Crystal record: La4Ni4FeRu3Al8 (I-42m)

La4Ni4FeRu3Al8 was derived from LaNiRuSn2 (P4/nmm) by replacing Sn by Al, then replacing 25% of the Ru by Fe in an ordered pattern.

Method
VASP relaxed the cell in PBEsol, with PBE PAW potentials (Al, Fe, Ni, Ru_pv, La), a 450 eV cutoff, Gaussian smearing of 0.1 eV. A copy was also relaxed with the machine-learned potential SevenNet-l3i5.

Computing times, on virtual CPUs of a shared Intel Xeon server
Method | k-points | One run
PBEsol (VASP) | 6×6×6 | not given
SevenNet-l3i5 | n/a | 1 s on 1 CPU
PBEsol+DMFT (w2dynamics) | 6×6×6 | 21 min on 12 CPUs
One run is the wall time to compute the 20-atom cell from scratch, at fixed geometry with those k-points, plus any analysis of its bands, orbitals and charges, which differs between methods. DMFT's k-points and times are for primitive cells, which can have fewer atoms, and one run covers its bands and all the iterations of its loop.

The spins were started parallel, and another order may lie lower.

Structure
The crystal is tetragonal (I-42m). Its primitive cell in POSCAR format:
La4Ni4FeRu3Al8
1.0
-4.3247 4.3247 0
-4.3247 -4.3247 0
4.3247 0 9.487
Ni Fe Ru Al La
4 1 3 8 4
Direct
0.0598 0.0598 0.6185
0.5588 0.5588 0.6185
0.4412 0.9402 0.3815
0.9402 0.4412 0.3815
0 0 0
0.5 0.5 0
0 0.5 0
0.5 0 0
0.2493 0.2493 0.4985
0.7507 0.7507 0.5015
0.25 0.75 0.5
0.75 0.25 0.5
0.1838 0.1838 0.8751
0.6913 0.6913 0.8751
0.3087 0.8162 0.1249
0.8162 0.3087 0.1249
0.8625 0.8625 0.2295
0.3671 0.3671 0.2295
0.6329 0.1375 0.7705
0.1375 0.6329 0.7705

Stability
At 0 K, SevenNet-l3i5 finds no imaginary vibration in a supercell of 80 atoms. Its PBEsol energy of mixing from LaNiRuAl2 and LaNiFeAl2 in the P4/nmm structure is +4 meV/atom.

Properties
Property | Method and value
Formation energy (eV/atom) | PBEsol gives −0.440, SevenNet-l3i5 gives −0.532
Spin moment per atom (μB) | PBEsol gives 0.04
Volume per atom (Å³) | PBEsol gives 17.74, SevenNet-l3i5 gives 18.03
Bulk modulus (GPa) | SevenNet-l3i5 gives 97

It has no band gap in PBEsol, and the states at the Fermi level are mainly Fe d, Ru d and Ni d. Dynamical mean-field theory (PBEsol+DMFT in w2dynamics; U = 6.6 eV and J = 0.82 eV on Fe d; U = 8.5 eV and J = 0.93 eV on Ni d; U = 4.7 eV and J = 0.62 eV on Ru d; no 4f states) describes the paramagnet at 600 K. Such results depend on U and J. The paramagnet is a metal whose quasiparticles are damped, so its mass enhancement is rough. It has a mass enhancement of 1.3 and unscreened d moments of up to 1.0 μB.